Relaxed structures: CdTe

In CdTe, one Cd atom in 16 was replaced by Mg, In or Sb. All runs used one cell of 32 atoms, in which the atoms and the lattice relaxed.

Mg substituting for Cd in CdTe (F-43m), 1 in 16, relaxed in r2SCAN (VASP):
{"group": "I-43m", "cell": {"a": 13.104}, "sites": [["Cd", "6b", 0, 0, 0.5], ["Cd", "24g", 0.0003, 0.2496, 0.7504], ["Mg", "2a", 0, 0, 0], ["Te", "8c", 0.1232, 0.1232, 0.8768], ["Te", "24g", 0.125, 0.3748, 0.6252]]}

Mg substituting for Cd in CdTe (F-43m), 1 in 16, relaxed in PBEsol (VASP):
{"group": "I-43m", "cell": {"a": 12.98}, "sites": [["Cd", "6b", 0, 0, 0.5], ["Cd", "24g", 0.0002, 0.2498, 0.7502], ["Mg", "2a", 0, 0, 0], ["Te", "8c", 0.124, 0.124, 0.876], ["Te", "24g", 0.125, 0.3749, 0.6251]]}

In substituting for Cd in CdTe (F-43m), 1 in 16, relaxed in r2SCAN (VASP):
{"group": "I-43m", "cell": {"a": 13.17}, "sites": [["Cd", "6b", 0, 0, 0.5], ["Cd", "24g", 0.0001, 0.252, 0.252], ["In", "2a", 0, 0, 0], ["Te", "8c", 0.1296, 0.1296, 0.8704], ["Te", "24g", 0.1241, 0.1241, 0.3744]]}

In substituting for Cd in CdTe (F-43m), 1 in 16, relaxed in PBEsol (VASP):
{"group": "I-43m", "cell": {"a": 13.039}, "sites": [["Cd", "6b", 0, 0, 0.5], ["Cd", "24g", 0.0004, 0.2519, 0.2519], ["In", "2a", 0, 0, 0], ["Te", "8c", 0.1293, 0.1293, 0.8707], ["Te", "24g", 0.1242, 0.1242, 0.3745]]}

Sb substituting for Cd in CdTe (F-43m), 1 in 16, spin-polarized, relaxed in r2SCAN (VASP):
{"group": "I-43m", "cell": {"a": 13.203}, "sites": [["Cd", "6b", 0, 0, 0.5], ["Cd", "24g", 0.0008, 0.2531, 0.2531], ["Sb", "2a", 0, 0, 0], ["Te", "8c", 0.1333, 0.1333, 0.8667], ["Te", "24g", 0.1238, 0.1238, 0.3744]]}
